Relaxed structures: Ga3AlAs4

Biaxial strain was applied to Ga3AlAs4 in the (100) plane. Positive strain is tensile. The atoms and the rest of the lattice relaxed, so that the only stress is the imposed one.

Ga3AlAs4 (I-42m), relaxed in r2SCAN (VASP):
{"group": "I-42m", "cell": {"a": 5.67, "c": 11.339}, "sites": [["Al", "2b", 0, 0, 0.5], ["As", "8i", 0.2499, 0.2499, 0.6248], ["Ga", "2a", 0, 0, 0], ["Ga", "4d", 0, 0.5, 0.25]]}

Ga3AlAs4 (I-42m), relaxed in rev-vdW-DF2 (CP2K):
{"group": "I-42m", "cell": {"a": 5.747, "c": 11.504}, "sites": [["Al", "2b", 0, 0, 0.5], ["As", "8i", 0.2491, 0.2491, 0.6245], ["Ga", "2a", 0, 0, 0], ["Ga", "4d", 0, 0.5, 0.25]]}

Ga3AlAs4 (I-42m), +0.5% biaxial strain in the (100) plane, relaxed in r2SCAN (VASP):
{"group": "I222", "cell": {"a": 5.645, "b": 5.698, "c": 11.395}, "sites": [["Al", "2c", 0, 0, 0.5], ["As", "8k", 0.2498, 0.2499, 0.6248], ["Ga", "2a", 0, 0, 0], ["Ga", "4j", 0, 0.5, 0.2499]]}

Ga3AlAs4 (I-42m), +0.5% biaxial strain in the (100) plane, relaxed in PBEsol (GPAW):
{"group": "I222", "cell": {"a": 5.662, "b": 5.717, "c": 11.435}, "sites": [["Al", "2c", 0, 0, 0.5], ["As", "8k", 0.2495, 0.2497, 0.6247], ["Ga", "2a", 0, 0, 0], ["Ga", "4j", 0, 0.5, 0.2499]]}

Ga3AlAs4 (I-42m), +1% biaxial strain in the (100) plane, relaxed in r2SCAN (VASP):
{"group": "I222", "cell": {"a": 5.619, "b": 5.727, "c": 11.452}, "sites": [["Al", "2c", 0, 0, 0.5], ["As", "8k", 0.2497, 0.25, 0.6248], ["Ga", "2a", 0, 0, 0], ["Ga", "4j", 0, 0.5, 0.2499]]}

Ga3AlAs4 (I-42m), +1% biaxial strain in the (100) plane, relaxed in PBEsol (GPAW):
{"group": "I222", "cell": {"a": 5.634, "b": 5.746, "c": 11.492}, "sites": [["Al", "2c", 0, 0, 0.5], ["As", "8k", 0.2494, 0.2497, 0.6247], ["Ga", "2a", 0, 0, 0], ["Ga", "4j", 0, 0.5, 0.2499]]}

Ga3AlAs4 (I-42m), +1.5% biaxial strain in the (100) plane, relaxed in r2SCAN (VASP):
{"group": "I222", "cell": {"a": 5.594, "b": 5.755, "c": 11.509}, "sites": [["Al", "2c", 0, 0, 0.5], ["As", "8k", 0.2496, 0.25, 0.6249], ["Ga", "2a", 0, 0, 0], ["Ga", "4j", 0, 0.5, 0.2498]]}

Ga3AlAs4 (I-42m), +1.5% biaxial strain in the (100) plane, relaxed in PBEsol (GPAW):
{"group": "I222", "cell": {"a": 5.606, "b": 5.774, "c": 11.549}, "sites": [["Al", "2c", 0, 0, 0.5], ["As", "8k", 0.2493, 0.2498, 0.6248], ["Ga", "2a", 0, 0, 0], ["Ga", "4j", 0, 0.5, 0.2498]]}

Ga3AlAs4 (I-42m), +1.5% biaxial strain in the (100) plane, relaxed in rev-vdW-DF2 (CP2K):
{"group": "I222", "cell": {"a": 5.669, "b": 5.833, "c": 11.677}, "sites": [["Al", "2c", 0, 0, 0.5], ["As", "8k", 0.2488, 0.2491, 0.6245], ["Ga", "2a", 0, 0, 0], ["Ga", "4j", 0, 0.5, 0.25]]}

Ga3AlAs4 (I-42m), +1.5% biaxial strain in the (100) plane, other dimensions held, relaxed in r2SCAN (VASP):
{"group": "I222", "cell": {"a": 5.67, "b": 5.755, "c": 11.509}, "sites": [["Al", "2c", 0, 0, 0.5], ["As", "8k", 0.2497, 0.2499, 0.6248], ["Ga", "2a", 0, 0, 0], ["Ga", "4j", 0, 0.5, 0.2499]]}

Ga3AlAs4 (I-42m), +1.5% biaxial strain in the (100) plane, other dimensions held, relaxed in PBEsol (GPAW):
{"group": "I222", "cell": {"a": 5.689, "b": 5.774, "c": 11.549}, "sites": [["Al", "2c", 0, 0, 0.5], ["As", "8k", 0.2495, 0.2497, 0.6247], ["Ga", "2a", 0, 0, 0], ["Ga", "4j", 0, 0.5, 0.2499]]}
